Relaxed structures: RuRhCo

One point defect at a time was put into RuRhCo: Ru vacancy; Rh vacancy; Co-on-Rh antisite. The perfect cell has 27 atoms. Its lattice was held, and the atoms relaxed.

RuRhCo (I4mm), spin-polarized, relaxed in r2SCAN:
{"group": "I4mm", "cell": {"a": 2.661, "c": 10.862}, "sites": [["Co", "2a", 0, 0, 0.3352], ["Rh", "2a", 0, 0, 0.669], ["Ru", "2a", 0, 0, 0.9959]]}

A neutral Ru vacancy in RuRhCo (I4mm), 27-atom cell, spin-polarized, relaxed in r2SCAN:
{"group": "I4mm", "cell": {"a": 7.982, "c": 10.862}, "sites": [["Co", "2a", 0, 0, 0.3334], ["Co", "8c", 0.1697, 0.1697, 0.8364], ["Co", "8d", 0, 0.3291, 0.3337], ["Rh", "2a", 0, 0, 0.6751], ["Rh", "8c", 0.165, 0.165, 0.1659], ["Rh", "8d", 0, 0.3331, 0.6706], ["Ru", "8c", 0.1669, 0.1669, 0.4978], ["Ru", "8d", 0, 0.3381, 0.9951]]}

A neutral Ru vacancy in RuRhCo (I4mm), 27-atom cell, spin-polarized, relaxed in PBEsol:
{"group": "I4mm", "cell": {"a": 7.861, "c": 10.818}, "sites": [["Co", "2a", 0, 0, 0.336], ["Co", "8c", 0.1692, 0.1692, 0.8364], ["Co", "8d", 0, 0.3304, 0.3355], ["Rh", "2a", 0, 0, 0.6737], ["Rh", "8c", 0.1649, 0.1649, 0.1678], ["Rh", "8d", 0, 0.3336, 0.6707], ["Ru", "8c", 0.1665, 0.1665, 0.4951], ["Ru", "8d", 0, 0.3373, 0.9937]]}

A neutral Rh vacancy in RuRhCo (I4mm), 27-atom cell, spin-polarized, relaxed in r2SCAN:
{"group": "I4mm", "cell": {"a": 7.982, "c": 10.862}, "sites": [["Co", "2a", 0, 0, 0.3341], ["Co", "8c", 0.1686, 0.1686, 0.8348], ["Co", "8d", 0, 0.3324, 0.3344], ["Rh", "8c", 0.1674, 0.1674, 0.1674], ["Rh", "8d", 0, 0.3297, 0.6704], ["Ru", "2a", 0, 0, 0.9926], ["Ru", "8c", 0.1641, 0.1641, 0.4977], ["Ru", "8d", 0, 0.3354, 0.9961]]}

A neutral Rh vacancy in RuRhCo (I4mm), 27-atom cell, spin-polarized, relaxed in PBEsol:
{"group": "I4mm", "cell": {"a": 7.861, "c": 10.818}, "sites": [["Co", "2a", 0, 0, 0.3355], ["Co", "8c", 0.1704, 0.1704, 0.8372], ["Co", "8d", 0, 0.3331, 0.3368], ["Rh", "8c", 0.1674, 0.1674, 0.1686], ["Rh", "8d", 0, 0.329, 0.6705], ["Ru", "2a", 0, 0, 0.9915], ["Ru", "8c", 0.1654, 0.1654, 0.4943], ["Ru", "8d", 0, 0.3343, 0.9935]]}

A neutral Co-on-Rh antisite in RuRhCo (I4mm), 27-atom cell, spin-polarized, relaxed in r2SCAN:
{"group": "I4mm", "cell": {"a": 7.982, "c": 10.862}, "sites": [["Co", "2a", 0, 0, 0.3342], ["Co", "2a", 0, 0, 0.673], ["Co", "8c", 0.1646, 0.1646, 0.8332], ["Co", "8d", 0, 0.3336, 0.3349], ["Rh", "8c", 0.1675, 0.1675, 0.1689], ["Rh", "8d", 0, 0.3308, 0.6694], ["Ru", "2a", 0, 0, 0.9964], ["Ru", "8c", 0.1649, 0.1649, 0.4967], ["Ru", "8d", 0, 0.3339, 0.9961]]}

A neutral Co-on-Rh antisite in RuRhCo (I4mm), 27-atom cell, spin-polarized, relaxed in PBEsol:
{"group": "I4mm", "cell": {"a": 7.861, "c": 10.818}, "sites": [["Co", "2a", 0, 0, 0.3361], ["Co", "2a", 0, 0, 0.6666], ["Co", "8c", 0.1648, 0.1648, 0.8358], ["Co", "8d", 0, 0.3342, 0.3366], ["Rh", "8c", 0.167, 0.167, 0.1699], ["Rh", "8d", 0, 0.3293, 0.67], ["Ru", "2a", 0, 0, 0.9946], ["Ru", "8c", 0.1656, 0.1656, 0.4944], ["Ru", "8d", 0, 0.3337, 0.994]]}
